Relaxed structures: PbCd2SeTe2

In PbCd2SeTe2, every Cd atom was replaced by Mg or Zn. Each began in the structure of PbCd2SeTe2, and the atoms and the lattice relaxed within its symmetry.

PbZn2SeTe2 (Cm), unstable to distortion according to a learned potential, relaxed in r2SCAN:
{"group": "Cm", "cell": {"a": 14.695, "b": 4.267, "c": 6.345, "beta": 109.58}, "sites": [["Pb", "2a", 0.3442, 0, 0.3566], ["Se", "2a", 0.0248, 0.5, 0.8188], ["Te", "2a", 0.1418, 0, 0.4094], ["Te", "2a", 0.3254, 0.5, 0.0015], ["Zn", "2a", 0.0101, 0, 0.9997], ["Zn", "2a", 0.1538, 0.5, 0.664]]}

PbZn2SeTe2 (Cm), unstable to distortion according to a learned potential, relaxed in PBEsol:
{"group": "Cm", "cell": {"a": 14.571, "b": 4.233, "c": 6.3, "beta": 109.95}, "sites": [["Pb", "2a", 0.3449, 0, 0.359], ["Se", "2a", 0.0237, 0.5, 0.8159], ["Te", "2a", 0.142, 0, 0.4094], ["Te", "2a", 0.3257, 0.5, 0.0021], ["Zn", "2a", 0.0096, 0, 0.9997], ["Zn", "2a", 0.1541, 0.5, 0.664]]}

PbZn2SeTe2 (Cm), held on the lattice of PbCd2SeTe2, relaxed in r2SCAN:
{"group": "Cm", "cell": {"a": 15.432, "b": 4.539, "c": 6.645, "beta": 110.32}, "sites": [["Pb", "2a", 0.3389, 0, 0.3378], ["Se", "2a", 0.0264, 0.5, 0.8224], ["Te", "2a", 0.1432, 0, 0.417], ["Te", "2a", 0.3279, 0.5, 0.0061], ["Zn", "2a", 0.0141, 0, 0.0031], ["Zn", "2a", 0.1495, 0.5, 0.6635]]}

PbZn2SeTe2 (Cm), held on the lattice of PbCd2SeTe2, relaxed in PBEsol:
{"group": "Cm", "cell": {"a": 15.252, "b": 4.495, "c": 6.596, "beta": 110.56}, "sites": [["Pb", "2a", 0.3402, 0, 0.342], ["Se", "2a", 0.0244, 0.5, 0.8175], ["Te", "2a", 0.1437, 0, 0.4169], ["Te", "2a", 0.3279, 0.5, 0.007], ["Zn", "2a", 0.0129, 0, 0.0022], ["Zn", "2a", 0.1508, 0.5, 0.6644]]}
